Relaxed structures: NbSSe

One point defect at a time was put into a sheet of NbSSe: S vacancy; S-on-Se antisite. The perfect cell has 36 atoms. Its lattice was held, and the atoms relaxed.

A neutral S vacancy in a sheet of NbSSe, 36-atom cell, relaxed in PBEsol (VASP):
35
Lattice="0 11.6453 0 -10.0851 -5.8227 0 0 0 16.245" pbc="T T F"
S -8.401 -0.941 6.498
S -4.981 -0.935 6.511
S -3.389 1.929 6.498
S -8.38 4.835 6.498
S -5.104 4.888 6.511
S -1.684 4.882 6.498
S 0 7.693 6.511
S -6.696 7.752 6.498
S -1.705 10.657 6.498
S -6.723 1.941 6.551
S -3.362 7.764 6.551
Nb -5.051 -2.85 8.017
Nb -8.151 -2.765 8.028
Nb -6.675 -0.038 8.017
Nb -8.461 2.888 8.017
Nb -5.034 2.972 8.017
Nb -1.934 3.058 8.028
Nb -3.41 5.785 8.017
Nb -1.624 8.711 8.017
Nb 0 11.353 8.028
Nb -3.323 0.022 8.055
Nb -6.762 5.845 8.055
Nb 0 5.778 8.055
Se 0 1.941 9.134
Se -6.723 1.941 9.704
Se -3.362 7.764 9.704
Se -5.009 -0.951 9.767
Se -8.362 -0.94 9.786
Se -3.409 1.963 9.786
Se -8.4 4.8 9.786
Se -5.076 4.871 9.767
Se -1.723 4.882 9.786
Se 0 7.725 9.767
Se -6.676 7.785 9.786
Se -1.686 10.623 9.786

A neutral S-on-Se antisite in a sheet of NbSSe, 36-atom cell, relaxed in PBEsol (VASP):
36
Lattice="0 11.6453 0 -10.0851 -5.8227 0 0 0 16.245" pbc="T T F"
S 0 1.941 6.446
S -6.724 -3.876 6.518
S -8.399 -0.974 6.518
S -5.045 -0.972 6.523
S -6.723 1.941 6.514
S -3.361 1.947 6.518
S -8.409 4.85 6.518
S -1.686 4.849 6.518
S -5.04 4.851 6.523
S -3.362 7.764 6.514
S 0 7.767 6.523
S -1.676 10.672 6.518
Nb -8.441 -2.933 8.008
Nb -6.728 0.008 8.021
Nb -3.355 0.004 8.011
Nb 0 0.043 8.008
Nb -8.395 2.911 8.021
Nb -5.048 2.903 8.021
Nb -1.644 2.89 8.008
Nb -6.731 5.827 8.011
Nb -3.357 5.831 8.021
Nb 0 5.814 8.011
Nb -5.038 8.726 8.021
Nb -1.691 8.734 8.021
S 0 1.941 9.566
Se -6.741 -3.88 9.736
Se -8.411 -0.987 9.736
Se -5.041 -0.969 9.737
Se -1.67 -0.956 9.736
Se -3.344 1.943 9.736
Se -1.674 4.836 9.736
Se -8.415 4.867 9.736
Se -5.044 4.853 9.737
Se 0 7.761 9.737
Se -6.723 1.941 9.754
Se -3.362 7.764 9.754
